Relaxed structures: Sn

In pure Sn, every Sn atom was replaced by Al, Ge or Bi. Each began in the structure of Sn, and the atoms and the lattice relaxed within its symmetry.

Ge (Fm-3m), unstable to distortion according to a learned potential, relaxed in PBE (Quantum ESPRESSO):
{"group": "Fm-3m", "cell": {"a": 4.287}, "sites": [["Ge", "4a", 0, 0, 0]]}

Bi (Fm-3m), unstable to distortion according to a learned potential, relaxed in PBE (Quantum ESPRESSO):
{"group": "Fm-3m", "cell": {"a": 5.035}, "sites": [["Bi", "4a", 0, 0, 0]]}
